Monoclinic SrGe2I5Br from first principles

This crystal was derived from PbGe2Br6 (C2/m) by replacing Pb by Sr, then replacing 83.3% of the Br by I in an ordered pattern.

r2SCAN+rVV10: meta-GGA DFT (VASP), gave the structure
HSE06: hybrid DFT (VASP), at the r2SCAN+rVV10 geometry
rev-vdW-DF2: plane-wave DFT (VASP), relaxed for itself

Computing times, on virtual CPUs of a shared Intel Xeon server
Method | k-points | One run
r2SCAN+rVV10 (VASP) | 6×3×6 | 5.2 min on 6 CPUs
rev-vdW-DF2 (VASP) | 6×3×6 | 2.7 min on 4 CPUs
HSE06 (VASP) | 3×2×3 | 3.3 min on 12 CPUs
One run is the wall time to compute the 9-atom cell from scratch, at fixed geometry with those k-points, plus any analysis of its bands, orbitals and charges, which differs between methods.

Spin-orbit coupling is left out of the properties listed below, though the crystal holds I. The formation energy's elemental references include the Br2 molecule and the I2 molecule.

Property | r2SCAN+rVV10 | HSE06 | rev-vdW-DF2
Band gap (eV) | 2.45 | 2.93 | 2.19
Formation energy (eV/atom) | −1.118 | n/a | −1.115
Volume per atom (Å³) | 38.43 | n/a | 38.32
Harmonic-mean electron mass (m_e) | 0.542 | n/a | n/a
Harmonic-mean hole mass (m_e) | 1.09 | n/a | n/a

In r2SCAN+rVV10 the gap is indirect; the valence edge is mainly I p; the conduction edge is mainly Ge p. HLE16 in the program VASP disagrees on the harmonic-mean electron mass, giving 0.840 m_e.

Its r2SCAN+rVV10 energy of mixing from SrGe2Br6 and SrGe2I6 in the C2/m structure is +17 meV/atom.

The crystal is monoclinic (Cm). Its primitive cell in extended XYZ format, in Å:
9
Lattice="0 4.353 0 -1.9716 0 8.6841 9.1145 -2.1765 0.1575" pbc="T T T"
Ge 4.693 0 5.777
Ge 2.472 2.177 3.054
I 3.157 0 1.063
I 4.1 2.177 7.769
I 1.841 0 5.055
I 7.664 0 6.473
I -0.519 2.177 2.29
Br 5.096 2.177 3.907
Sr -1.905 0 8.664

Sr has 6 I at 3.23 to 3.28 Å.